Relaxed structures: BaSi2

Films of BaSi2 with (010) faces were cut to different thicknesses. Each has the bulk's composition, and bare surfaces. The in-plane lattice was held at the bulk's, and all atoms relaxed.

BaSi2 (C2/m), relaxed in r2SCAN:
{"group": "C2/m", "cell": {"a": 12.537, "b": 4.152, "c": 7.323, "beta": 125.02}, "sites": [["Ba", "4i", 0.0487, 0, 0.7955], ["Si", "4i", 0.1912, 0.5, 0.249], ["Si", "4i", 0.194, 0.5, 0.5846]]}

The (010) surface of BaSi2 (C2/m), 4.2 Å film, relaxed in PBEsol:
12
Lattice="9.8022 0.003 0 0.001 7.171 0 0 0 15.0872" pbc="T T F"
Si 7.652 0.469 6.169
Si 2.151 6.705 6.169
Si 7.536 2.694 6.646
Si 2.267 4.48 6.646
Ba 4.387 1.804 7
Ba 5.416 5.37 7
Ba 0.514 1.783 8.087
Ba 9.289 5.391 8.087
Si 7.168 0.896 8.441
Si 2.636 6.278 8.441
Si 7.052 3.121 8.919
Si 2.751 4.053 8.919

The (010) surface of BaSi2 (C2/m), 4.2 Å film, relaxed in r2SCAN:
12
Lattice="10.2611 -0.0613 0 -0.046 7.3127 0 0 0 15.0872" pbc="T T F"
Si 7.641 0.459 6.152
Si 2.574 6.792 6.152
Si 7.66 2.68 6.627
Si 2.555 4.571 6.627
Ba 0.492 1.822 7.449
Ba 9.723 5.429 7.449
Ba 4.616 1.803 7.638
Ba 5.599 5.448 7.638
Si 7.708 0.884 8.46
Si 2.507 6.367 8.46
Si 7.728 3.105 8.935
Si 2.488 4.146 8.935

The (010) surface of BaSi2 (C2/m), 6.3 Å film, relaxed in PBEsol:
18
Lattice="9.8022 0.003 0 0.001 7.171 0 0 0 17.1744" pbc="T T F"
Ba 4.159 1.786 6.163
Ba 5.645 5.388 6.163
Si 7.366 0.788 6.61
Si 2.437 6.386 6.61
Si 7.741 3.056 7.238
Si 2.062 4.118 7.238
Si 6.022 0.426 8.587
Ba 0.571 1.574 8.587
Si 5.831 2.897 8.587
Si 3.972 4.277 8.587
Ba 9.232 5.6 8.587
Si 3.782 6.748 8.587
Si 7.741 3.056 9.937
Si 2.062 4.118 9.937
Si 7.366 0.788 10.565
Si 2.437 6.386 10.565
Ba 4.159 1.786 11.011
Ba 5.645 5.388 11.011

The (010) surface of BaSi2 (C2/m), 6.3 Å film, relaxed in r2SCAN:
18
Lattice="10.2611 -0.0613 0 -0.046 7.3127 0 0 0 17.1744" pbc="T T F"
Ba 4.333 1.787 6.122
Ba 5.882 5.465 6.122
Si 7.619 0.741 6.617
Si 2.596 6.51 6.617
Si 7.976 3.019 7.238
Si 2.239 4.233 7.238
Si 6.218 0.488 8.587
Ba 0.536 1.68 8.587
Si 6.047 2.938 8.587
Si 4.169 4.314 8.587
Ba 9.679 5.571 8.587
Si 3.997 6.764 8.587
Si 7.976 3.019 9.937
Si 2.239 4.233 9.937
Si 7.619 0.741 10.557
Si 2.596 6.51 10.557
Ba 4.333 1.787 11.052
Ba 5.882 5.465 11.052

The (010) surface of BaSi2 (C2/m), 8.3 Å film, relaxed in PBEsol:
24
Lattice="9.8022 0.003 0 0.001 7.171 0 0 0 19.2616" pbc="T T F"
Si 7.742 0.487 6.302
Si 2.061 6.687 6.302
Ba 4.302 1.771 6.578
Ba 5.502 5.403 6.578
Si 7.51 2.775 6.668
Si 2.294 4.399 6.668
Ba 0.475 1.817 8.318
Ba 9.328 5.357 8.318
Si 6.845 0.863 8.462
Si 2.958 6.311 8.462
Si 6.596 3.283 8.827
Si 3.208 3.891 8.827
Si 8.108 0.307 10.435
Si 1.695 6.867 10.435
Si 7.858 2.727 10.799
Si 1.945 4.447 10.799
Ba 4.426 1.77 10.944
Ba 5.377 5.404 10.944
Si 7.194 0.815 12.594
Si 2.609 6.359 12.594
Ba 0.6 1.816 12.684
Ba 9.203 5.358 12.684
Si 6.962 3.103 12.96
Si 2.841 4.071 12.96

The (010) surface of BaSi2 (C2/m), 8.3 Å film, relaxed in r2SCAN:
24
Lattice="10.2611 -0.0613 0 -0.046 7.3127 0 0 0 19.2616" pbc="T T F"
Si 7.981 0.492 6.331
Si 2.234 6.759 6.331
Ba 4.492 1.795 6.623
Ba 5.723 5.456 6.623
Si 7.784 2.783 6.664
Si 2.431 4.468 6.664
Ba 0.44 1.826 8.252
Ba 9.775 5.426 8.252
Si 7.12 0.906 8.485
Si 3.095 6.346 8.485
Si 6.978 3.321 8.858
Si 3.237 3.93 8.858
Si 8.391 0.243 10.404
Si 1.824 7.008 10.404
Si 8.248 2.659 10.776
Si 1.967 4.593 10.776
Ba 4.668 1.8 11.01
Ba 5.548 5.451 11.01
Si 7.584 0.781 12.597
Ba 0.615 1.83 12.639
Ba 9.6 5.421 12.639
Si 2.631 6.47 12.597
Si 7.387 3.072 12.931
Si 2.828 4.179 12.931

The (010) surface of BaSi2 (C2/m), 10.4 Å film, relaxed in PBEsol:
30
Lattice="9.8022 0.003 0 0.001 7.171 0 0 0 21.3489" pbc="T T F"
Si 7.833 0.484 6.504
Ba 4.308 1.771 6.459
Ba 5.495 5.403 6.459
Si 1.97 6.69 6.504
Si 7.552 2.826 6.599
Si 2.251 4.348 6.599
Ba 0.523 1.82 8.469
Ba 9.28 5.354 8.469
Si 6.769 0.872 8.551
Si 3.035 6.302 8.551
Si 6.468 3.323 8.671
Si 3.335 3.851 8.671
Si 7.949 0.52 10.674
Ba 4.434 1.629 10.674
Si 7.751 2.951 10.674
Si 2.052 4.223 10.674
Ba 5.369 5.545 10.674
Si 1.855 6.654 10.674
Si 6.468 3.323 12.678
Si 3.335 3.851 12.678
Si 6.769 0.872 12.798
Si 3.035 6.302 12.798
Ba 0.523 1.82 12.879
Ba 9.28 5.354 12.879
Si 7.552 2.826 14.75
Si 2.251 4.348 14.75
Si 7.833 0.484 14.845
Si 1.97 6.69 14.845
Ba 4.308 1.771 14.89
Ba 5.495 5.403 14.89

The (010) surface of BaSi2 (C2/m), 10.4 Å film, relaxed in r2SCAN:
30
Lattice="10.2611 -0.0613 0 -0.046 7.3127 0 0 0 21.3489" pbc="T T F"
Si 8.067 0.462 6.518
Ba 4.501 1.815 6.54
Si 7.829 2.808 6.534
Si 2.386 4.443 6.534
Ba 5.714 5.436 6.54
Si 2.148 6.79 6.518
Ba 0.471 1.842 8.363
Ba 9.745 5.409 8.363
Si 7.114 0.854 8.61
Si 3.101 6.397 8.61
Si 6.994 3.294 8.707
Si 3.221 3.958 8.707
Si 8.293 0.328 10.674
Ba 4.66 1.706 10.674
Si 8.274 2.765 10.674
Si 1.941 4.487 10.674
Ba 5.555 5.546 10.674
Si 1.922 6.923 10.674
Si 6.994 3.294 12.642
Si 3.221 3.958 12.642
Si 7.114 0.854 12.739
Si 3.101 6.397 12.739
Ba 0.471 1.842 12.986
Ba 9.745 5.409 12.986
Si 8.067 0.462 14.831
Ba 4.501 1.815 14.809
Si 7.829 2.808 14.815
Si 2.386 4.443 14.815
Ba 5.714 5.436 14.809
Si 2.148 6.79 14.831
